Orthorhombic Nb3Co4B5C2 from first principles

The starting structure is that of Nb3Co4B7 (Cmcm), with the B on one of its sites replaced by C.

VASP relaxed the atoms and the lattice in PBE, with PBE PAW potentials (B, C, Co, Nb_pv), a 520 eV cutoff, Gaussian smearing of 0.1 eV and 8×3×8 k-points along the computed cell's own vectors. The spins are collinear and spin–orbit coupling is left out, so no moment has an orbital part. An atom's moment is the part within a sphere round it, so the atoms' moments needn't add up to the cell's.

Computing times, on virtual CPUs of a shared Intel Xeon server
Method | k-points | Work | Runs | Total CPU time
PBE (VASP) | 8×3×8 | 1 cell of 28 atoms, relaxed | 11 | 17 h
A total includes any relaxation, mostly from another method's geometry, and further runs for band edges, spin states, other properties or references, whose cells and meshes can differ.

The PBE formation energy is against the pure elements, each relaxed by the same method, and has no fitted corrections. In a test on known compounds, such values lay typically 0.05 eV per atom from measured enthalpies, and over 0.18 in one case of ten. It doesn't show whether the crystal is stable against other compounds.

The crystal is orthorhombic, Cmcm (No. 63), with a = 3.203 Å, b = 17.964 Å, c = 9.047 Å. These and the sites are of the conventional cell, and the computed one has 28 atoms.

Element | Site | Position | Spin moment in PBE (μB)
B | 4c | 0, 0.0416, 1/4 | 0.00
B | 8f | 0, 0.7126, 0.1485 | 0.00
B | 8f | 0, 0.0195, 0.5936 | 0.00
C | 8f | 0, 0.1104, 0.6154 | 0.00
Co | 4c | 0, 0.4583, 1/4 | 0.00
Co | 4c | 0, 0.1565, 1/4 | 0.00
Co | 8f | 0, 0.1991, 0.5029 | 0.00
Nb | 4c | 0, 0.3087, 1/4 | 0.00
Nb | 8f | 0, 0.5803, 0.0604 | 0.00

Net spin moment of the 28-atom cell: PBE gives 0.00 μB
Formation energy: PBE gives −0.318 eV/atom
Volume: PBE gives 9.30 Å³ per atom

In PBE the state given has no atom with a moment of 0.1 μB or more, and no gap or one of under 0.1 eV. Its spins started with sizes of 2.5 μB on Co. The crystal was first relaxed from a start with parallel spins, and two other patterns of signs were then tried at that geometry. Both ended with much the same moments as the first. An order that wasn't tried may lie lower. The relaxation kept the symmetry of the atoms and their starting spins. Any distortions of under 0.02 Å were then averaged out.